Relaxed structures: Sc4InN5

One point defect at a time was put into Sc4InN5: Sc vacancy (site 2 of 2); O interstitial. The perfect cell has 30 atoms. Its lattice was held, and the atoms relaxed.

A neutral O interstitial in Sc4InN5 (C2/m), 30-atom cell, relaxed in PBEsol (VASP):
31
Lattice="5.2748 -4.7962 0.0071 5.2748 4.7962 0.0071 -3.8272 0 6.7972" pbc="T T T"
In 5.257 -0.032 0.07
In 5.241 3.203 0.073
N 3.777 -1.669 0.765
N 8.935 -0.061 0.752
N 3.712 1.549 0.767
Sc 7.647 -1.618 1.441
Sc 2.488 -0.127 1.406
O 0.766 0.909 1.377
Sc 7.641 1.536 1.427
N 0.964 -1.677 2.142
N 6.208 -0.02 2.146
N 0.951 1.79 2.454
Sc -0.508 -0.007 2.783
Sc 4.759 1.584 2.754
Sc 4.741 -1.577 2.858
N 3.35 3.182 3.435
N 3.315 -3.234 3.454
N 3.3 -0.039 3.459
Sc 1.881 -1.621 4.073
Sc 7.177 -0.043 4.104
Sc 1.914 1.567 4.246
N 5.651 1.546 4.661
N 5.698 -1.622 4.796
N 0.447 -0.053 4.774
Sc -1.018 -1.605 5.427
Sc 4.258 -0.064 5.499
Sc -1.015 1.545 5.493
N -2.34 -0.087 6.01
N 2.892 -1.661 6.139
N 2.937 1.558 6.164
In 1.249 -3.155 6.552
